Relaxed structures from a DFT study of Au on Zn's site in ZnInGaO4 (R3m); ordered model

They can include metastable forms, forms that only their symmetry keeps from distorting, and reference structures, such as a clean host or a free molecule. Many lattices were held, and may come from another functional.

A supercell with the defect (1 Au, 9 Ga, 9 In, 36 O and 8 Zn atoms, charge +1), relaxed in r2SCAN:
63
Lattice="-4.9757 -8.6182 0 -9.9514 0 0 3.3171 -3.8303 -8.603" pbc="T T T"
Zn -4.98 -6.711 -8.6
Au -1.976 -12.259 -8.445
O -8.253 -10.532 -8.051
O -1.516 -10.306 -8.086
O 1.541 -5.023 -8.073
O -4.932 -10.554 -8.037
O -6.612 -7.699 -8.025
O -0.001 -7.66 -8.029
O -3.312 -7.649 -8.042
O -4.826 -4.872 -7.983
O -1.656 -4.802 -8.033
O -6.786 -3.738 -6.401
Ga -8.271 -10.528 -6.075
Ga -4.954 -10.535 -6.056
O -6.61 -9.598 -6.073
O -3.306 -9.567 -6.115
Ga -9.957 -7.666 -6.063
Ga -6.628 -7.691 -6.054
Ga -3.327 -7.66 -6.07
O -1.671 -6.719 -6.061
Ga -4.923 -4.817 -6.113
Ga -1.664 -4.796 -6.08
O 0 -3.833 -6.09
Ga -11.589 -10.429 -6.023
O -9.921 -9.568 -6.047
O -8.289 -6.744 -6.032
O -4.984 -6.736 -6.024
Ga -8.371 -4.86 -6.033
O -3.292 -3.809 -6.032
O -5.078 -4.725 -4.207
O -9.967 -7.66 -4.105
O -6.639 -7.682 -4.092
O -3.357 -7.693 -4.082
O -8.258 -4.766 -4.13
O -1.644 -4.795 -4.134
O -6.653 -1.941 -4.12
O -3.327 -1.893 -4.116
O 0.014 -1.874 -4.086
In -11.615 -6.701 -3.063
In -5.004 -6.659 -3.096
In -9.953 -3.828 -3.06
In -3.332 -3.816 -3.129
In -13.284 -9.566 -2.983
In -9.962 -9.573 -3.043
In -6.669 -9.584 -3.03
In -8.299 -6.707 -3.044
In -6.65 -3.809 -2.979
O -3.335 -5.71 -2.058
O -11.625 -8.615 -1.982
O -8.313 -8.615 -1.973
O -9.944 -5.736 -1.99
O -6.638 -5.731 -1.989
O -8.32 -2.858 -1.968
O -4.966 -2.876 -1.991
O -1.665 -2.896 -2.021
O -5.099 -8.531 -1.858
Zn -13.116 -5.676 -0.104
Zn -11.585 -3.043 -0.08
Zn -11.597 -8.618 -0.012
Zn -8.337 -8.625 -0.019
Zn -9.895 -5.773 -0.017
Zn -6.643 -5.699 -0.021
Zn -4.97 -2.876 -0.014

A supercell with the defect (1 Au, 25 Ga, 25 In, 100 O and 24 Zn atoms, charge +1), relaxed in r2SCAN:
175
Lattice="-8.2929 -4.7879 8.603 0 9.5758 8.603 -8.2929 4.7879 -8.603" pbc="T T T"
O -8.462 4.886 -6.407
Ga -6.56 3.788 -6.115
Ga -10.043 3.749 -6.045
Ga -8.268 6.824 -6.046
O -6.718 3.879 -4.211
O -9.921 3.844 -4.147
O -8.289 6.671 -4.147
In -13.271 1.917 -3.063
In -6.647 1.913 -3.095
In -4.979 4.802 -3.095
In -8.295 10.535 -3.063
In -9.953 1.903 -3.044
In -3.328 1.922 -3.042
In -11.607 4.791 -3.044
In -8.296 4.791 -2.995
In -9.952 7.657 -3.044
In -6.624 7.669 -3.045
O -11.597 2.882 -1.995
O -8.285 2.869 -1.997
O -5.015 2.896 -2.025
O -9.953 5.747 -1.981
O -6.627 5.742 -1.997
O -8.293 8.603 -1.995
Zn -14.756 2.987 -0.067
Zn -9.964 11.286 -0.067
Zn -13.242 0.008 -0.001
Zn -11.566 2.884 -0.014
Zn -8.273 2.867 -0.015
Zn -4.977 2.874 -0.042
Zn -9.945 5.743 0.004
Zn -6.618 5.733 -0.015
Zn -8.28 8.575 -0.015
Zn -6.627 11.465 -0.001
Au -0.331 0.192 0.157
O -6.617 1.906 0.545
O -3.303 1.908 0.531
O -8.283 4.783 0.542
O -4.959 4.778 0.545
O -13.224 1.927 0.564
O -9.93 1.917 0.554
O -11.611 4.795 0.557
O -6.624 7.642 0.554
O -9.958 7.659 0.557
O -8.28 10.49 0.564
O -3.334 -0.02 2.446
O -1.65 2.899 2.446
Ga -11.59 -0.952 2.529
Ga -8.296 -0.953 2.528
Ga -5.006 -0.975 2.521
O -9.941 0.013 2.523
O -6.64 0.003 2.521
Ga -13.239 1.937 2.535
Ga -9.935 1.923 2.531
Ga -6.622 1.916 2.517
Ga -3.306 1.909 2.508
O -14.891 2.918 2.538
O -11.585 2.888 2.517
O -8.276 2.873 2.503
O -4.958 2.863 2.499
Ga -14.91 4.832 2.539
Ga -11.599 4.796 2.538
Ga -8.283 4.783 2.525
Ga -4.969 4.778 2.517
Ga -1.657 4.824 2.521
O -9.939 5.739 2.503
O -6.625 5.732 2.503
O -13.25 5.76 2.536
O -3.322 5.75 2.521
Ga -9.952 7.648 2.538
Ga -6.632 7.643 2.531
Ga -3.322 7.662 2.528
O -11.612 8.596 2.536
O -8.293 8.591 2.517
O -4.981 8.604 2.523
Ga -11.639 10.498 2.54
Ga -8.296 10.498 2.535
Ga -4.97 10.515 2.529
O -9.971 11.438 2.538
O -13.23 0.031 2.561
Ga -13.275 7.665 2.552
O -6.641 11.443 2.562
O -11.603 -0.958 4.487
O -8.296 -0.938 4.485
O -4.956 -0.949 4.469
O -13.264 1.941 4.487
O -9.944 1.931 4.485
O -6.624 1.926 4.472
O -3.29 1.9 4.454
O -14.927 4.804 4.495
O -11.606 4.798 4.492
O -8.293 4.789 4.481
O -4.979 4.774 4.472
O -1.655 4.768 4.469
O -6.643 7.647 4.485
O -13.284 7.671 4.51
O -9.957 7.653 4.492
O -3.334 7.655 4.485
O -11.623 10.526 4.495
O -8.312 10.517 4.487
O -4.971 10.529 4.487
In -6.627 0.02 5.531
In -4.971 2.87 5.542
In -3.33 5.73 5.53
In -8.311 -2.827 5.56
In -9.954 0.023 5.554
In -11.602 2.887 5.565
In -8.287 2.881 5.557
In -9.951 5.746 5.569
In -6.638 5.737 5.556
In -13.266 5.754 5.571
In -14.932 8.622 5.615
In -11.615 8.613 5.571
In -8.3 8.605 5.565
In -4.996 8.61 5.554
In -1.707 8.613 5.56
O -9.966 -1.89 6.627
O -6.612 -1.888 6.59
O -11.62 0.965 6.609
O -8.282 0.966 6.615
O -4.964 0.964 6.611
O -13.269 3.838 6.625
O -9.945 3.834 6.628
O -6.626 3.826 6.621
O -3.316 3.818 6.611
O -14.947 6.708 6.634
O -11.613 6.705 6.636
O -8.292 6.697 6.628
O -4.977 6.69 6.615
O -1.67 6.671 6.59
O -13.282 9.592 6.634
O -9.958 9.574 6.625
O -6.644 9.582 6.609
O -3.346 9.577 6.627
Zn -9.975 -1.84 8.586
Zn -11.615 0.979 8.576
Zn -8.278 0.995 8.581
Zn -4.952 0.992 8.586
Zn -13.264 3.824 8.595
Zn -9.951 3.842 8.598
Zn -6.642 3.836 8.592
Zn -3.334 3.794 8.586
Zn -11.613 6.706 8.609
Zn -8.302 6.698 8.598
Zn -5 6.673 8.58
Zn -9.943 9.577 8.595
Zn -6.655 9.571 8.576
Zn -3.393 9.559 8.586
O -8.143 -2.644 9.11
O -1.781 8.375 9.111
O -9.94 0.054 9.159
O -6.617 0.061 9.173
O -11.604 2.879 9.165
O -8.296 2.892 9.179
O -4.991 2.883 9.177
O -13.257 5.725 9.171
O -9.953 5.747 9.179
O -6.652 5.74 9.179
O -3.36 5.701 9.173
O -14.769 8.527 9.223
O -11.585 8.62 9.171
O -8.294 8.611 9.165
O -5.016 8.582 9.159
O -9.959 3.835 11.146
O -6.638 3.833 11.145
Ga -9.957 5.75 11.147
O -11.612 6.705 11.133
O -8.299 6.708 11.146
O -8.287 0.99 11.158
Ga -8.297 2.899 11.152
Ga -6.658 5.737 11.152
O -5 6.683 11.158
O -8.3 2.928 13.138
O -9.951 5.746 13.113
O -6.685 5.725 13.138
O -8.429 4.867 15.352

A supercell with the defect (1 Au, 9 Ga, 9 In, 36 O and 8 Zn atoms, charge +1), relaxed in HSE06:
63
Lattice="-4.9688 -8.6062 0 -9.9376 0 0 3.3125 -3.825 -8.6122" pbc="T T T"
Au -1.989 -12.232 -8.441
O -8.241 -10.515 -8.052
O -1.514 -10.309 -8.103
O 1.553 -5.004 -8.087
O -4.921 -10.539 -8.039
O -6.602 -7.686 -8.027
O -3.304 -7.637 -8.044
O 0.004 -7.649 -8.032
O -4.827 -4.86 -7.971
O -1.654 -4.796 -8.034
O -6.799 -3.717 -6.42
Ga -8.259 -10.512 -6.079
Ga -4.948 -10.518 -6.059
O -9.912 -9.555 -6.055
O -6.6 -9.581 -6.073
O -3.3 -9.55 -6.113
Ga -9.941 -7.655 -6.07
Ga -6.617 -7.678 -6.057
Ga -3.319 -7.65 -6.072
O -1.668 -6.71 -6.059
Ga -4.9 -4.819 -6.115
Ga -1.658 -4.789 -6.083
O 0 -3.825 -6.092
Ga -11.577 -10.411 -6.023
O -8.277 -6.727 -6.036
O -4.972 -6.734 -6.026
Ga -8.362 -4.848 -6.031
O -3.28 -3.801 -6.031
O -5.069 -4.72 -4.218
O -6.628 -7.667 -4.091
O -3.356 -7.682 -4.076
O -9.952 -7.649 -4.109
O -8.25 -4.756 -4.132
O -1.639 -4.787 -4.136
O -6.642 -1.935 -4.124
O -3.322 -1.887 -4.119
O 0.014 -1.866 -4.083
In -9.948 -9.558 -3.052
In -11.598 -6.69 -3.073
In -8.288 -6.696 -3.054
In -4.998 -6.652 -3.092
In -9.94 -3.82 -3.065
In -3.325 -3.808 -3.14
In -13.265 -9.551 -2.99
In -6.659 -9.566 -3.032
In -6.64 -3.801 -2.995
O -3.328 -5.697 -2.074
O -11.61 -8.603 -1.994
O -8.306 -8.6 -1.988
O -9.929 -5.727 -2.004
O -6.631 -5.715 -2.006
O -4.96 -2.872 -2.009
O -1.663 -2.89 -2.036
O -8.305 -2.849 -1.981
O -5.109 -8.511 -1.837
Zn -13.102 -5.67 -0.111
Zn -11.566 -3.03 -0.087
Zn -11.587 -8.607 -0.014
Zn -8.331 -8.614 -0.027
Zn -9.881 -5.763 -0.021
Zn -6.635 -5.684 -0.032
Zn -8.283 -2.87 0
Zn -4.96 -2.874 -0.023

A supercell with the defect (1 Au, 9 Ga, 9 In, 36 O and 8 Zn atoms, charge +1), relaxed in PBEsol:
63
Lattice="-4.9748 -8.6167 0 -9.9497 0 0 3.3166 -3.8296 -8.5971" pbc="T T T"
Zn -4.977 -6.709 -8.594
Au -1.971 -12.258 -8.436
O -1.515 -10.307 -8.085
O 1.546 -5.019 -8.072
O -8.253 -10.528 -8.049
O -4.933 -10.55 -8.034
O -6.611 -7.695 -8.023
O -0.003 -7.654 -8.026
O -3.31 -7.648 -8.041
O -4.831 -4.866 -7.983
O -1.653 -4.798 -8.032
O -6.785 -3.735 -6.406
Ga -8.27 -10.524 -6.073
Ga -4.954 -10.531 -6.052
O -6.61 -9.594 -6.071
O -3.306 -9.562 -6.114
Ga -9.955 -7.662 -6.059
Ga -3.326 -7.657 -6.066
O -1.672 -6.716 -6.058
Ga -4.92 -4.815 -6.112
Ga -1.663 -4.794 -6.078
O 0 -3.83 -6.088
Ga -11.588 -10.423 -6.017
O -9.92 -9.563 -6.045
Ga -6.626 -7.688 -6.05
O -8.288 -6.741 -6.027
O -4.982 -6.735 -6.022
Ga -8.371 -4.856 -6.025
O -3.291 -3.806 -6.029
O -5.078 -4.723 -4.205
O -9.966 -7.655 -4.1
O -6.638 -7.678 -4.087
O -3.357 -7.689 -4.075
O -8.257 -4.762 -4.124
O -1.643 -4.792 -4.131
O -6.654 -1.938 -4.115
O -3.327 -1.889 -4.113
O 0.013 -1.871 -4.08
In -11.614 -6.697 -3.06
In -5.004 -6.656 -3.09
In -9.953 -3.825 -3.057
In -3.332 -3.813 -3.13
In -13.284 -9.561 -2.977
In -9.961 -9.569 -3.041
In -6.668 -9.579 -3.023
In -8.298 -6.703 -3.04
In -6.649 -3.805 -2.975
O -3.334 -5.705 -2.056
O -11.623 -8.611 -1.979
O -8.314 -8.611 -1.972
O -9.943 -5.733 -1.989
O -6.638 -5.727 -1.987
O -8.319 -2.855 -1.965
O -4.964 -2.873 -1.991
O -1.667 -2.895 -2.021
O -5.101 -8.525 -1.849
Zn -13.115 -5.671 -0.104
Zn -11.583 -3.041 -0.081
Zn -11.594 -8.615 -0.012
Zn -8.328 -8.621 -0.019
Zn -9.894 -5.769 -0.018
Zn -6.64 -5.703 -0.02
Zn -4.971 -2.873 -0.017
